Tetragonal VNi6Si from first principles

The starting structure is a calculated one, made by putting other elements into a structure from the Materials Project or the Crystallography Open Database and relaxing it with the learned potential PET-OMat.

Method
The geometry is from r2SCAN (VASP, 500 eV cutoff) under symmetry constraints. Values from PBEsol (VASP) and the machine-learned potential MACE-MPA-0 follow a separate relaxation.

Computing times, on virtual CPUs of a shared Intel Xeon server
Method | k-points | One run
r2SCAN (VASP) | 11×11×6 | not given
r2SCAN (GPAW) | 11×11×6 | 3.2 min on 8 CPUs
PBEsol (VASP) | 11×11×6 | not given
mTASK (VASP) | 11×11×6 | not given
MACE-MPA-0 | n/a | under 1 s on 1 CPU
One run is the wall time to compute the 8-atom cell from scratch, at fixed geometry with those k-points, plus any analysis of its bands, orbitals and charges, which differs between methods.

The properties listed below are for a state with no moment on Ni. The density of states is a broadened average over interpolated bands, and can be 20% or more from the value at the Fermi level itself. The k-mesh alone can make changes of about 3% in the density of states, so its trend here is hardly resolved.

Structure
The crystal is tetragonal (P4/mmm). Its primitive cell in JSON:
{"lattice_angstrom": [[3.5005, 0.0, 0.0], [0.0, 0.0, -3.5005], [0.0, 6.9566, 0.0]], "species": ["Si", "V", "Ni", "Ni", "Ni", "Ni", "Ni", "Ni"], "fractional": [[0.0, 0.0, 0.5], [0.0, 0.0, 0.0], [0.5, 0.5, 0.0], [0.5, 0.5, 0.5], [0.0, 0.5, 0.2514], [0.0, 0.5, 0.7486], [0.5, 0.0, 0.2514], [0.5, 0.0, 0.7486]]}

Stability
At 0 K, PBEsol finds no imaginary vibration at the zone centre.

Properties
Property | r2SCAN | PBEsol | MACE-MPA-0
Formation energy (eV/atom) | −0.316 | −0.384 | −0.327
Volume per atom (Å³) | 10.66 | 10.58 | 11.00
Bulk modulus (GPa) | n/a | 239 | 216
Density of states at E_F (states/eV per atom) | 0.71 | 0.77 | n/a
Shear modulus (GPa) | n/a | 112 | 107
Debye temperature from elasticity (K) | n/a | 550 | 541

It has no band gap in r2SCAN, and the states at the Fermi level are mainly Ni d and V d.